Relaxed structures: Th3Sb4

One point defect at a time was put into Th3Sb4: Sb vacancy; Th vacancy; H interstitial. The perfect cell has 28 atoms. Its lattice was held, and the atoms relaxed.

Th3Sb4 (I-43d), relaxed in OFR2 (VASP):
{"group": "I-43d", "cell": {"a": 9.363}, "sites": [["Sb", "16c", 0.079, 0.421, 0.579], ["Th", "12b", 0, 0.25, 0.875]]}

A neutral Sb vacancy in Th3Sb4 (I-43d), 28-atom cell, relaxed in r2SCAN (VASP):
{"group": "R3", "cell": {"a": 13.383, "c": 16.391}, "sites": [["Sb", "3a", 0, 0, 0.0812], ["Sb", "3a", 0, 0, 0.575], ["Sb", "3a", 0, 0, 0.8274], ["Sb", "9b", 0.1118, 0.3831, 0.3092], ["Sb", "9b", 0.1145, 0.7266, 0.558], ["Sb", "9b", 0.1172, 0.3866, 0.8082], ["Sb", "9b", 0.1256, 0.7245, 0.0524], ["Th", "9b", 0.0396, 0.8311, 0.7086], ["Th", "9b", 0.0423, 0.2078, 0.9593], ["Th", "9b", 0.0427, 0.2164, 0.4648], ["Th", "9b", 0.0456, 0.8312, 0.2016]]}

A neutral Sb vacancy in Th3Sb4 (I-43d), 28-atom cell, relaxed in PBEsol (VASP):
{"group": "R3", "cell": {"a": 13.188, "c": 16.152}, "sites": [["Sb", "3a", 0, 0, 0.082], ["Sb", "3a", 0, 0, 0.5769], ["Sb", "3a", 0, 0, 0.8285], ["Sb", "9b", 0.1113, 0.3841, 0.309], ["Sb", "9b", 0.114, 0.7255, 0.5573], ["Sb", "9b", 0.1163, 0.3869, 0.8079], ["Sb", "9b", 0.1229, 0.7238, 0.0526], ["Th", "9b", 0.04, 0.8312, 0.7085], ["Th", "9b", 0.0416, 0.2073, 0.9592], ["Th", "9b", 0.0422, 0.2151, 0.4639], ["Th", "9b", 0.0457, 0.8316, 0.2025]]}

A neutral Th vacancy in Th3Sb4 (I-43d), 28-atom cell, relaxed in r2SCAN (VASP):
{"group": "P-4", "cell": {"a": 9.463, "c": 9.463}, "sites": [["Sb", "4h", 0.0802, 0.6713, 0.5491], ["Sb", "4h", 0.0808, 0.8305, 0.2046], ["Sb", "4h", 0.174, 0.425, 0.9633], ["Sb", "4h", 0.326, 0.4171, 0.3015], ["Th", "1b", 0, 0, 0.5], ["Th", "2g", 0, 0.5, 0.2538], ["Th", "4h", 0.1309, 0.7498, 0.8788], ["Th", "4h", 0.2511, 0.3783, 0.6341]]}

A neutral Th vacancy in Th3Sb4 (I-43d), 28-atom cell, relaxed in PBEsol (VASP):
{"group": "P-4", "cell": {"a": 9.325, "c": 9.325}, "sites": [["Sb", "4h", 0.081, 0.8314, 0.2046], ["Sb", "4h", 0.081, 0.6703, 0.5466], ["Sb", "4h", 0.1786, 0.4236, 0.9631], ["Sb", "4h", 0.3285, 0.4179, 0.2967], ["Th", "1b", 0, 0, 0.5], ["Th", "2g", 0, 0.5, 0.2525], ["Th", "4h", 0.128, 0.7487, 0.8775], ["Th", "4h", 0.2506, 0.3775, 0.6313]]}

A neutral Th vacancy in Th3Sb4 (I-43d), 28-atom cell, relaxed in OFR2 (VASP):
{"group": "P-4", "cell": {"a": 9.363, "c": 9.363}, "sites": [["Sb", "4h", 0.0804, 0.6708, 0.5482], ["Sb", "4h", 0.0808, 0.831, 0.2047], ["Sb", "4h", 0.1754, 0.4246, 0.9633], ["Sb", "4h", 0.327, 0.4173, 0.2999], ["Th", "1b", 0, 0, 0.5], ["Th", "2g", 0, 0.5, 0.2533], ["Th", "4h", 0.13, 0.7493, 0.8784], ["Th", "4h", 0.251, 0.3779, 0.6334]]}

A neutral H interstitial in Th3Sb4 (I-43d), 28-atom cell, relaxed in r2SCAN (VASP):
29
Lattice="0 0 9.4633 9.4633 0 0 0 9.4633 0" pbc="T T T"
Th 2.36 8.303 0.014
Sb 4.008 5.584 0.737
Sb 5.491 8.78 0.699
Th 4.725 2.456 1.062
Sb 1.613 1.703 1.503
Sb 7.838 3.171 1.553
Th 8.268 0.056 2.301
Th 1.182 4.8 2.324
Sb 7.845 6.417 3.067
Sb 1.61 7.894 3.083
Th 4.749 7.184 3.517
Sb 5.482 0.816 3.935
Sb 3.986 4.068 3.941
Th 2.354 1.286 4.579
Th 7.092 3.605 4.656
Sb 8.737 0.798 5.401
Sb 0.743 4.043 5.43
Th 0.001 7.145 5.874
Sb 6.355 6.386 6.31
Sb 3.1 7.968 6.326
Th 5.956 0.042 7.044
Th 3.552 4.771 7.104
Sb 3.077 1.438 7.68
Sb 6.347 3.156 7.76
Th 9.434 2.409 8.188
H 3.533 3.235 8.739
Sb 0.753 5.506 8.673
Sb 8.737 8.761 8.663
Th 7.108 5.973 9.421

A neutral H interstitial in Th3Sb4 (I-43d), 28-atom cell, relaxed in PBEsol (VASP):
29
Lattice="0 0 9.3253 9.3253 0 0 0 9.3253 0" pbc="T T T"
Sb 3.937 5.494 0.72
Sb 5.417 8.632 0.696
Th 4.664 2.404 1.065
Sb 1.583 1.663 1.48
Sb 7.737 3.129 1.525
Th 8.156 0.047 2.262
Th 1.165 4.727 2.286
Sb 7.737 6.31 3.025
Sb 1.58 7.786 3.038
Th 4.676 7.075 3.462
Sb 5.414 0.806 3.87
Sb 3.924 3.994 3.867
Th 2.323 1.255 4.529
Th 6.992 3.55 4.588
Sb 8.598 0.787 5.329
Sb 0.737 3.972 5.351
Th 0.001 7.037 5.784
Sb 6.255 6.288 6.204
Sb 3.066 7.844 6.217
Th 5.861 0.044 6.946
Th 3.495 4.703 6.974
Sb 3.042 1.47 7.597
Sb 6.244 3.122 7.654
Th 9.296 2.374 8.068
Sb 0.751 5.434 8.536
Sb 8.599 8.623 8.523
H 3.473 3.258 8.68
Th 7.004 5.876 9.276
Th 2.324 8.188 9.32

A neutral H interstitial in Th3Sb4 (I-43d), 28-atom cell, relaxed in OFR2 (VASP):
29
Lattice="0 0 9.3631 9.3631 0 0 0 9.3631 0" pbc="T T T"
Th 2.335 8.218 0.005
Sb 3.961 5.524 0.728
Sb 5.435 8.68 0.694
Th 4.678 2.424 1.061
Sb 1.593 1.678 1.486
Sb 7.761 3.139 1.534
Th 8.185 0.053 2.275
Th 1.17 4.747 2.297
Sb 7.765 6.343 3.035
Sb 1.591 7.813 3.05
Th 4.698 7.106 3.478
Sb 5.428 0.808 3.89
Sb 3.942 4.019 3.893
Th 2.329 1.266 4.538
Th 7.019 3.566 4.607
Sb 8.639 0.79 5.347
Sb 0.738 3.995 5.372
Th 0.001 7.068 5.809
Sb 6.285 6.317 6.238
Sb 3.072 7.878 6.251
Th 5.888 0.043 6.97
Th 3.513 4.721 7.017
Sb 3.048 1.442 7.609
Sb 6.275 3.127 7.681
Th 9.335 2.384 8.102
Sb 0.749 5.452 8.576
Sb 8.64 8.665 8.566
H 3.49 3.231 8.677
Th 7.033 5.906 9.318
